Relaxed structures: Ti5MnRh4

In Ti5MnRh4, every Ti atom was replaced by Zr, Nb or Hf. Each began in the structure of Ti5MnRh4, and the atoms and the lattice relaxed within its symmetry.

Ti5MnRh4 (P4/mmm), relaxed in r2SCAN+rVV10:
{"group": "P4/mmm", "cell": {"a": 2.973, "c": 16.114}, "sites": [["Mn", "1d", 0.5, 0.5, 0.5], ["Rh", "2h", 0.5, 0.5, 0.111], ["Rh", "2h", 0.5, 0.5, 0.309], ["Ti", "1a", 0, 0, 0], ["Ti", "2g", 0, 0, 0.2083], ["Ti", "2g", 0, 0, 0.4117]]}

Ti5MnRh4 (P4/mmm), relaxed in HSE03:
{"group": "P4/mmm", "cell": {"a": 2.981, "c": 16.087}, "sites": [["Mn", "1d", 0.5, 0.5, 0.5], ["Rh", "2h", 0.5, 0.5, 0.1156], ["Rh", "2h", 0.5, 0.5, 0.309], ["Ti", "1a", 0, 0, 0], ["Ti", "2g", 0, 0, 0.2088], ["Ti", "2g", 0, 0, 0.4122]]}

Ti5MnRh4 (P4/mmm), relaxed in HSE06:
{"group": "P4/mmm", "cell": {"a": 2.98, "c": 16.078}, "sites": [["Mn", "1d", 0.5, 0.5, 0.5], ["Rh", "2h", 0.5, 0.5, 0.1164], ["Rh", "2h", 0.5, 0.5, 0.3091], ["Ti", "1a", 0, 0, 0], ["Ti", "2g", 0, 0, 0.2088], ["Ti", "2g", 0, 0, 0.4122]]}

Zr5MnRh4 (P4/mmm), relaxed in PBEsol:
{"group": "P4/mmm", "cell": {"a": 3.215, "c": 16.325}, "sites": [["Mn", "1d", 0.5, 0.5, 0.5], ["Rh", "2h", 0.5, 0.5, 0.1036], ["Rh", "2h", 0.5, 0.5, 0.3029], ["Zr", "1a", 0, 0, 0], ["Zr", "2g", 0, 0, 0.2032], ["Zr", "2g", 0, 0, 0.4066]]}

Zr5MnRh4 (P4/mmm), relaxed in r2SCAN+rVV10:
{"group": "P4/mmm", "cell": {"a": 3.242, "c": 16.318}, "sites": [["Mn", "1d", 0.5, 0.5, 0.5], ["Rh", "2h", 0.5, 0.5, 0.1036], ["Rh", "2h", 0.5, 0.5, 0.302], ["Zr", "1a", 0, 0, 0], ["Zr", "2g", 0, 0, 0.2029], ["Zr", "2g", 0, 0, 0.4062]]}

Zr5MnRh4 (P4/mmm), relaxed in HSE06:
{"group": "P4/mmm", "cell": {"a": 3.287, "c": 15.914}, "sites": [["Mn", "1d", 0.5, 0.5, 0.5], ["Rh", "2h", 0.5, 0.5, 0.1003], ["Rh", "2h", 0.5, 0.5, 0.2983], ["Zr", "1a", 0, 0, 0], ["Zr", "2g", 0, 0, 0.2014], ["Zr", "2g", 0, 0, 0.4048]]}

Nb5MnRh4 (P4/mmm), relaxed in PBEsol:
{"group": "P4/mmm", "cell": {"a": 2.874, "c": 18.271}, "sites": [["Mn", "1d", 0.5, 0.5, 0.5], ["Nb", "1a", 0, 0, 0], ["Nb", "2g", 0, 0, 0.2065], ["Nb", "2g", 0, 0, 0.4133], ["Rh", "2h", 0.5, 0.5, 0.1035], ["Rh", "2h", 0.5, 0.5, 0.3111]]}

Nb5MnRh4 (P4/mmm), relaxed in r2SCAN+rVV10:
{"group": "P4/mmm", "cell": {"a": 2.891, "c": 18.277}, "sites": [["Mn", "1d", 0.5, 0.5, 0.5], ["Nb", "1a", 0, 0, 0], ["Nb", "2g", 0, 0, 0.2068], ["Nb", "2g", 0, 0, 0.4133], ["Rh", "2h", 0.5, 0.5, 0.1033], ["Rh", "2h", 0.5, 0.5, 0.3118]]}

Nb5MnRh4 (P4/mmm), relaxed in HSE06:
{"group": "P4/mmm", "cell": {"a": 2.9, "c": 18.109}, "sites": [["Mn", "1d", 0.5, 0.5, 0.5], ["Nb", "1a", 0, 0, 0], ["Nb", "2g", 0, 0, 0.2075], ["Nb", "2g", 0, 0, 0.4142], ["Rh", "2h", 0.5, 0.5, 0.1027], ["Rh", "2h", 0.5, 0.5, 0.315]]}

Hf5MnRh4 (P4/mmm), relaxed in r2SCAN:
{"group": "P4/mmm", "cell": {"a": 3.214, "c": 16.315}, "sites": [["Hf", "1a", 0, 0, 0], ["Hf", "2g", 0, 0, 0.2037], ["Hf", "2g", 0, 0, 0.4071], ["Mn", "1d", 0.5, 0.5, 0.5], ["Rh", "2h", 0.5, 0.5, 0.1041], ["Rh", "2h", 0.5, 0.5, 0.3026]]}

Hf5MnRh4 (P4/mmm), relaxed in r2SCAN+rVV10:
{"group": "P4/mmm", "cell": {"a": 3.204, "c": 16.245}, "sites": [["Hf", "1a", 0, 0, 0], ["Hf", "2g", 0, 0, 0.2036], ["Hf", "2g", 0, 0, 0.407], ["Mn", "1d", 0.5, 0.5, 0.5], ["Rh", "2h", 0.5, 0.5, 0.1039], ["Rh", "2h", 0.5, 0.5, 0.3026]]}

Hf5MnRh4 (P4/mmm), relaxed in HSE03:
{"group": "P4/mmm", "cell": {"a": 3.188, "c": 16.666}, "sites": [["Hf", "1a", 0, 0, 0], ["Hf", "2g", 0, 0, 0.2063], ["Hf", "2g", 0, 0, 0.4086], ["Mn", "1d", 0.5, 0.5, 0.5], ["Rh", "2h", 0.5, 0.5, 0.1113], ["Rh", "2h", 0.5, 0.5, 0.3058]]}

Hf5MnRh4 (P4/mmm), relaxed in HSE06:
{"group": "P4/mmm", "cell": {"a": 3.184, "c": 16.703}, "sites": [["Hf", "1a", 0, 0, 0], ["Hf", "2g", 0, 0, 0.2067], ["Hf", "2g", 0, 0, 0.4089], ["Mn", "1d", 0.5, 0.5, 0.5], ["Rh", "2h", 0.5, 0.5, 0.1127], ["Rh", "2h", 0.5, 0.5, 0.3061]]}

Zr5MnRh4 (P4/mmm), held on the lattice of Ti5MnRh4, relaxed in r2SCAN:
{"group": "P4/mmm", "cell": {"a": 2.982, "c": 16.152}, "sites": [["Mn", "1d", 0.5, 0.5, 0.5], ["Rh", "2h", 0.5, 0.5, 0.1033], ["Rh", "2h", 0.5, 0.5, 0.3075], ["Zr", "1a", 0, 0, 0], ["Zr", "2g", 0, 0, 0.2052], ["Zr", "2g", 0, 0, 0.4092]]}

Zr5MnRh4 (P4/mmm), held on the lattice of Ti5MnRh4, relaxed in PBEsol:
{"group": "P4/mmm", "cell": {"a": 2.956, "c": 16.092}, "sites": [["Mn", "1d", 0.5, 0.5, 0.5], ["Rh", "2h", 0.5, 0.5, 0.1028], ["Rh", "2h", 0.5, 0.5, 0.3081], ["Zr", "1a", 0, 0, 0], ["Zr", "2g", 0, 0, 0.2053], ["Zr", "2g", 0, 0, 0.4094]]}

Zr5MnRh4 (P4/mmm), held on the lattice of Ti5MnRh4, relaxed in r2SCAN+rVV10:
{"group": "P4/mmm", "cell": {"a": 2.973, "c": 16.114}, "sites": [["Mn", "1d", 0.5, 0.5, 0.5], ["Rh", "2h", 0.5, 0.5, 0.1033], ["Rh", "2h", 0.5, 0.5, 0.3076], ["Zr", "1a", 0, 0, 0], ["Zr", "2g", 0, 0, 0.2052], ["Zr", "2g", 0, 0, 0.4092]]}

Zr5MnRh4 (P4/mmm), held on the lattice of Ti5MnRh4, relaxed in HSE06:
{"group": "P4/mmm", "cell": {"a": 2.98, "c": 16.077}, "sites": [["Mn", "1d", 0.5, 0.5, 0.5], ["Rh", "2h", 0.5, 0.5, 0.1068], ["Rh", "2h", 0.5, 0.5, 0.3072], ["Zr", "1a", 0, 0, 0], ["Zr", "2g", 0, 0, 0.2058], ["Zr", "2g", 0, 0, 0.4095]]}
